Crystal record: Mn6SiSnC2 (P4/mmm)

This crystal was modelled from Mn6GaSnC2 (P4/mmm; itself made from Mn3SnC by substitution) by replacing Ga by Si.

How was it computed?
The geometry is from PBEsol (VASP, 520 eV cutoff) under symmetry constraints. Single-point runs followed with rSCAN (VASP). Values from the machine-learned potential SevenNet-0 follow a separate relaxation.

Computing times, on virtual CPUs of a shared server
Method | k-points | One run
PBEsol (VASP) | 6×6×8 | 2.8 min on 12 CPUs
rSCAN (VASP) | 6×6×8 | 15 min on 4 CPUs
SevenNet-0 | n/a | under 1 s on 1 CPU
One run is the wall time to compute the 10-atom cell from scratch, at fixed geometry with those k-points, plus any analysis of its bands, orbitals and charges, which differs between methods.

The density of states is a broadened average over interpolated bands, and can be 20% or more from the value at the Fermi level itself. The formation energy's elemental references include diamond-cubic C and antiferromagnetic fcc Mn. The spins were started parallel, and another order may lie lower.

What does the calculation predict?
Formation energy (eV/atom): PBEsol gives −0.180, SevenNet-0 gives −0.156
Spin moment per atom (μB): PBEsol gives 0.56, rSCAN gives 1.39
Volume per atom (Å³): PBEsol gives 10.76, SevenNet-0 gives 11.03
Density of states at E_F (states/eV per atom): PBEsol gives 0.69, rSCAN gives 1.03

It has no band gap in PBEsol, and the states at the Fermi level are mainly Mn d. In GPAW, PBEsol gives a formation energy of −0.138 eV/atom.

What is known of its stability?
At 0 K, SevenNet-0 finds it unstable, with imaginary vibration at the zone centre (down to 115i cm⁻¹).

Where are the atoms?
The crystal is tetragonal, P4/mmm (No. 123), with a = 5.349 Å, c = 3.762 Å. Its sites are C 2e (0, 1/2, 1/2); Mn 2f (0, 1/2, 0), 4k (0.262, 0.262, 1/2); Si 1c (1/2, 1/2, 0); Sn 1a (0, 0, 0).